Relaxed structures: MnFe3

In MnFe3, every Mn atom was replaced by Cr, Co or Pd. Each began in the structure of MnFe3, and the atoms and the lattice relaxed within its symmetry.

PdFe3 (C2/m), spin-polarized, not the ground state, unstable to distortion according to a learned potential, relaxed in PBE (VASP):
{"group": "C2/m", "cell": {"a": 4.652, "b": 2.57, "c": 8.431, "beta": 97.76}, "sites": [["Fe", "2d", 0, 0.5, 0.5], ["Fe", "4i", 0.2498, 0, 0.7353], ["Pd", "2a", 0, 0, 0]]}

PdFe3 (C2/m), held on the lattice of MnFe3, spin-polarized, relaxed in PBE (VASP):
{"group": "C2/m", "cell": {"a": 4.377, "b": 2.452, "c": 8.208, "beta": 97.82}, "sites": [["Fe", "2d", 0, 0.5, 0.5], ["Fe", "4i", 0.2468, 0, 0.7333], ["Pd", "2a", 0, 0, 0]]}
